Relaxed structures: NaErO2

In NaErO2, a fraction x of the Er atoms was replaced by In. Every composition used one cell of 16 atoms with 4 of these sites, and the atoms and the lattice relaxed.

NaErO2 (R-3m), spin-polarized, relaxed in PBEsol (VASP):
{"group": "R-3m", "cell": {"a": 3.368, "c": 16.428}, "sites": [["Er", "3b", 0, 0, 0.5], ["Na", "3a", 0, 0, 0], ["O", "6c", 0, 0, 0.237]]}

NaErO2 (R-3m), spin-polarized, relaxed in OFR2 (VASP):
{"group": "R-3m", "cell": {"a": 3.359, "c": 16.327}, "sites": [["Er", "3b", 0, 0, 0.5], ["Na", "3a", 0, 0, 0], ["O", "6c", 0, 0, 0.2376]]}

NaInO2 (R-3m), relaxed in PBEsol (VASP):
{"group": "R-3m", "cell": {"a": 3.245, "c": 16.388}, "sites": [["In", "3b", 0, 0, 0.5], ["Na", "3a", 0, 0, 0], ["O", "6c", 0, 0, 0.2382]]}

NaInO2 (R-3m), relaxed in OFR2 (VASP):
{"group": "R-3m", "cell": {"a": 3.239, "c": 16.285}, "sites": [["In", "3b", 0, 0, 0.5], ["Na", "3a", 0, 0, 0], ["O", "6c", 0, 0, 0.2388]]}
